Relaxed structures: Ru2GeSi

In Ru2GeSi at 8 GPa, every Ru atom was replaced by Ti, Co or Pt. Each began in the structure of Ru2GeSi, and the atoms and the lattice relaxed at 8 GPa within its symmetry.

Ti2GeSi (P4/mmm), at 8 GPa, relaxed in PBE (VASP):
{"group": "P4/mmm", "cell": {"a": 2.765, "c": 7.538}, "sites": [["Ge", "1d", 0.5, 0.5, 0.5], ["Si", "1c", 0.5, 0.5, 0], ["Ti", "2g", 0, 0, 0.2405]]}

Pt2GeSi (P4/mmm), at 8 GPa, relaxed in PBE (VASP) (doubtful):
{"group": "P4/mmm", "cell": {"a": 2.978, "c": 6.778}, "sites": [["Ge", "1d", 0.5, 0.5, 0.5], ["Pt", "2g", 0, 0, 0.21], ["Si", "1c", 0.5, 0.5, 0]]}
